Magnetic moments of Zr2Cr3Fe (Amm2)

The starting structure is Materials Project mp-1215757.

Method
VASP relaxed the atoms and the lattice in PBE, with PBE PAW potentials (Cr_pv, Fe_pv, Zr_sv), a 520 eV cutoff, Gaussian smearing of 0.1 eV and 3×6×6 k-points along the computed cell's own vectors. The spins are collinear and spin–orbit coupling is left out, so no moment has an orbital part. An atom's moment is the part within a sphere round it, so the atoms' moments needn't add up to the cell's. In a test, such moments on V to Ni lay typically 0.2 to 0.4 μB from measured ordered moments. In a test, a search of spin orders like the one below ended with antiparallel spins for three in four known antiferromagnets, and with parallel ones for seven in eight ferromagnets.

Computing times, on virtual CPUs of a shared Intel Xeon server
Method | k-points | Work | Runs | Total CPU time
PBE (VASP) | 3×6×6 | 1 cell of 12 atoms, relaxed | 5 | 9 h
A total includes any relaxation, mostly from another method's geometry, and further runs for band edges, spin states, other properties or references, whose cells and meshes can differ.

The PBE formation energy is against the pure elements, each relaxed by the same method, and has no fitted corrections. In a test on known compounds, such values lay typically 0.05 eV per atom from measured enthalpies, and over 0.18 in one case of ten. It doesn't show whether the crystal is stable against other compounds.

Structure
The crystal is orthorhombic, Amm2 (No. 38), with a = 8.089 Å, b = 5.077 Å, c = 8.676 Å. These and the sites are of the conventional cell, and the computed one has 12 atoms.

Element | Site | Position | Spin moment in PBE (μB)
Cr | 2b | 1/2, 0, 0.1712 | −0.07
Cr | 4d | 0, 0.2521, 0.0846 | 0.04
Cr | 2a | 0, 0, 0.8328 | 0.01
Cr | 4c | 0.2549, 0, 0.9999 | −0.11
Fe | 4e | 1/2, 0.2481, 0.4148 | 1.06
Zr | 4c | 0.3136, 0, 0.6657 | −0.06
Zr | 4c | 0.1916, 0, 0.3331 | −0.02

Results
Net spin moment of the 12-atom cell: PBE gives 1.57 μB
Formation energy: PBE gives −0.074 eV/atom
Volume: PBE gives 14.85 Å³ per atom

In PBE the state given has parallel spins, and no gap or one of under 0.1 eV. Its spins started with sizes of 3 μB on Cr and 3 μB on Fe. The crystal was first relaxed from a start with parallel spins, and two other patterns of signs were then tried at that geometry. The first state is the one given. The nearest other had antiparallel spins that cancel, and lay within 1 meV per atom of Fe of it, above or below. So small a difference leaves the true order open. The relaxation kept the symmetry of the atoms and their starting spins. Any distortions of under 0.02 Å were then averaged out.